Relaxed structures: CsGdTe4

Films of CsGdTe4 with (100) faces were cut to different thicknesses. Each has the bulk's composition, and bare surfaces. The in-plane lattice was held at the bulk's, and all atoms relaxed.

CsGdTe4 (P4/nbm), spin-polarized, relaxed in PBEsol (our DFT code):
{"group": "P4/nbm", "origin": 2, "cell": {"a": 6.77, "c": 9.444}, "sites": [["Cs", "2a", 0.25, 0.25, 0], ["Gd", "2b", 0.25, 0.25, 0.5], ["Te", "8m", 0.1031, 0.6031, 0.3054]]}

CsGdTe4 (P4/nbm), spin-polarized, relaxed in r2SCAN (VASP):
{"group": "P4/nbm", "origin": 2, "cell": {"a": 6.926, "c": 9.56}, "sites": [["Cs", "2a", 0.25, 0.25, 0], ["Gd", "2b", 0.25, 0.25, 0.5], ["Te", "8m", 0.1067, 0.6067, 0.3071]]}

The (100) surface of CsGdTe4 (P4/nbm), 6.8 Å film, spin-polarized, relaxed in PBEsol (our DFT code):
12
Lattice="6.7699 0 0 0 9.4439 0 0 0 18.3736" pbc="T T F"
Te 4.629 3.062 6.412
Te 2.14 6.382 6.412
Cs 0 0 7.305
Gd 0 4.722 7.81
Te 2.596 2.797 8.304
Te 4.174 6.647 8.304
Te 5.981 2.797 10.069
Te 0.789 6.647 10.069
Gd 3.385 4.722 10.564
Cs 3.385 0 11.068
Te 1.245 3.062 11.961
Te 5.525 6.382 11.961

The (100) surface of CsGdTe4 (P4/nbm), 6.8 Å film, spin-polarized, relaxed in r2SCAN (VASP):
12
Lattice="6.927 0 0 0 9.5593 0 0 0 18.3736" pbc="T T F"
Te 4.782 3.117 6.351
Te 2.145 6.442 6.351
Cs 0 0 7.275
Gd 0 4.78 7.835
Te 2.716 2.825 8.224
Te 4.211 6.734 8.224
Te 6.18 2.825 10.15
Te 0.747 6.734 10.15
Gd 3.464 4.78 10.539
Cs 3.464 0 11.099
Te 1.318 3.117 12.023
Te 5.609 6.442 12.023

The (100) surface of CsGdTe4 (P4/nbm), 10.2 Å film, spin-polarized, relaxed in PBEsol (our DFT code):
18
Lattice="6.7699 0 0 0 9.4439 0 0 0 21.7587" pbc="T T F"
Te 4.51 3.004 6.512
Te 2.26 6.44 6.512
Cs 0 0 7.253
Gd 0 4.722 7.695
Te 2.443 2.886 8.398
Te 4.326 6.558 8.398
Te 5.816 2.815 9.849
Te 0.954 6.629 9.849
Cs 3.385 0 10.879
Gd 3.385 4.722 10.879
Te 0.954 2.815 11.909
Te 5.816 6.629 11.909
Te 4.326 2.886 13.361
Te 2.443 6.558 13.361
Gd 0 4.722 14.064
Cs 0 0 14.505
Te 2.26 3.004 15.247
Te 4.51 6.44 15.247

The (100) surface of CsGdTe4 (P4/nbm), 10.2 Å film, spin-polarized, relaxed in r2SCAN (VASP):
18
Lattice="6.927 0 0 0 9.5593 0 0 0 21.7587" pbc="T T F"
Te 4.642 3.061 6.396
Te 2.285 6.498 6.396
Cs 0 0 7.163
Gd 0 4.78 7.677
Te 2.564 2.917 8.289
Te 4.363 6.643 8.289
Te 5.953 2.863 9.875
Te 0.974 6.697 9.875
Cs 3.464 0 10.879
Gd 3.464 4.78 10.879
Te 0.974 2.863 11.884
Te 5.953 6.697 11.884
Te 4.363 2.917 13.47
Te 2.564 6.643 13.47
Gd 0 4.78 14.082
Cs 0 0 14.596
Te 2.285 3.061 15.363
Te 4.642 6.498 15.363

The (100) surface of CsGdTe4 (P4/nbm), 13.5 Å film, spin-polarized, relaxed in PBEsol (our DFT code):
24
Lattice="6.7699 0 0 0 9.4439 0 0 0 25.1439" pbc="T T F"
Te 4.548 2.986 6.549
Te 2.222 6.458 6.549
Cs 0 0 7.238
Gd 0 4.722 7.731
Te 2.427 2.859 8.368
Te 4.343 6.585 8.368
Te 5.896 2.796 9.901
Te 0.874 6.648 9.901
Cs 3.385 0 10.846
Gd 3.385 4.722 10.793
Te 1.048 2.923 11.956
Te 5.722 6.52 11.956
Te 4.433 2.923 13.187
Te 2.337 6.52 13.187
Cs 0 0 14.297
Gd 0 4.722 14.351
Te 2.511 2.796 15.243
Te 4.259 6.648 15.243
Te 5.812 2.859 16.776
Te 0.958 6.585 16.776
Gd 3.385 4.722 17.412
Cs 3.385 0 17.906
Te 1.163 2.986 18.595
Te 5.607 6.458 18.595

The (100) surface of CsGdTe4 (P4/nbm), 13.5 Å film, spin-polarized, relaxed in r2SCAN (VASP):
24
Lattice="6.927 0 0 0 9.5593 0 0 0 25.1439" pbc="T T F"
Te 4.673 3.048 6.389
Te 2.254 6.511 6.389
Cs 0 0 7.113
Gd 0 4.78 7.668
Te 2.554 2.9 8.229
Te 4.373 6.659 8.229
Te 6.044 2.841 9.879
Te 0.883 6.718 9.879
Cs 3.464 0 10.799
Gd 3.464 4.78 10.764
Te 1.056 2.964 11.906
Te 5.871 6.595 11.906
Te 4.52 2.964 13.237
Te 2.407 6.595 13.237
Cs 0 0 14.345
Gd 0 4.78 14.38
Te 2.581 2.841 15.265
Te 4.346 6.718 15.265
Te 6.018 2.9 16.915
Te 0.909 6.659 16.915
Gd 3.464 4.78 17.476
Cs 3.464 0 18.031
Te 1.21 3.048 18.755
Te 5.717 6.511 18.755
